Relaxed structures: LiBi

The crystal structure of LiBi was changed from P4/mmm to CsCl type, NiAs type or CuPt type. The composition was held, and the atoms and the lattice relaxed within each structure's symmetry.

LiBi (P4/mmm), relaxed in LDA (GPAW):
{"group": "P4/mmm", "cell": {"a": 3.298, "c": 4.103}, "sites": [["Bi", "1a", 0, 0, 0], ["Li", "1d", 0.5, 0.5, 0.5]]}

LiBi (P4/mmm), relaxed in TPSS (VASP):
{"group": "P4/mmm", "cell": {"a": 3.358, "c": 4.137}, "sites": [["Bi", "1a", 0, 0, 0], ["Li", "1d", 0.5, 0.5, 0.5]]}

LiBi (Pm-3m), relaxed in r2SCAN (VASP):
{"group": "Pm-3m", "cell": {"a": 3.597}, "sites": [["Bi", "1b", 0.5, 0.5, 0.5], ["Li", "1a", 0, 0, 0]]}

LiBi (Pm-3m), relaxed in PBEsol (VASP):
{"group": "Pm-3m", "cell": {"a": 3.564}, "sites": [["Bi", "1b", 0.5, 0.5, 0.5], ["Li", "1a", 0, 0, 0]]}

LiBi (Pm-3m), relaxed in LDA (GPAW):
{"group": "Pm-3m", "cell": {"a": 3.531}, "sites": [["Bi", "1b", 0.5, 0.5, 0.5], ["Li", "1a", 0, 0, 0]]}

LiBi (Pm-3m), relaxed in TPSS (VASP):
{"group": "Pm-3m", "cell": {"a": 3.583}, "sites": [["Bi", "1b", 0.5, 0.5, 0.5], ["Li", "1a", 0, 0, 0]]}

LiBi (P63/mmc), unstable to distortion according to a learned potential, relaxed in r2SCAN (VASP):
{"group": "P6_3/mmc", "cell": {"a": 4.458, "c": 5.374}, "sites": [["Bi", "2c", "1/3", "2/3", 0.25], ["Li", "2a", 0, 0, 0]]}

LiBi (P63/mmc), unstable to distortion according to a learned potential, relaxed in PBEsol (VASP):
{"group": "P6_3/mmc", "cell": {"a": 4.416, "c": 5.315}, "sites": [["Bi", "2c", "1/3", "2/3", 0.25], ["Li", "2a", 0, 0, 0]]}

LiBi (P63/mmc), unstable to distortion according to a learned potential, relaxed in LDA (GPAW):
{"group": "P6_3/mmc", "cell": {"a": 4.366, "c": 5.263}, "sites": [["Bi", "2c", "1/3", "2/3", 0.25], ["Li", "2a", 0, 0, 0]]}

LiBi (P63/mmc), unstable to distortion according to a learned potential, relaxed in TPSS (VASP):
{"group": "P6_3/mmc", "cell": {"a": 4.443, "c": 5.387}, "sites": [["Bi", "2c", "1/3", "2/3", 0.25], ["Li", "2a", 0, 0, 0]]}

LiBi (R-3m), unstable to distortion according to a learned potential, relaxed in r2SCAN (VASP):
{"group": "R-3m", "cell": {"a": 3.46, "c": 13.88}, "sites": [["Bi", "3b", 0, 0, 0.5], ["Li", "3a", 0, 0, 0]]}

LiBi (R-3m), unstable to distortion according to a learned potential, relaxed in PBEsol (VASP):
{"group": "R-3m", "cell": {"a": 3.425, "c": 13.791}, "sites": [["Bi", "3b", 0, 0, 0.5], ["Li", "3a", 0, 0, 0]]}

LiBi (R-3m), unstable to distortion according to a learned potential, relaxed in LDA (GPAW):
{"group": "R-3m", "cell": {"a": 3.395, "c": 13.589}, "sites": [["Bi", "3b", 0, 0, 0.5], ["Li", "3a", 0, 0, 0]]}

LiBi (R-3m), unstable to distortion according to a learned potential, relaxed in TPSS (VASP):
{"group": "R-3m", "cell": {"a": 3.448, "c": 13.803}, "sites": [["Bi", "3b", 0, 0, 0.5], ["Li", "3a", 0, 0, 0]]}
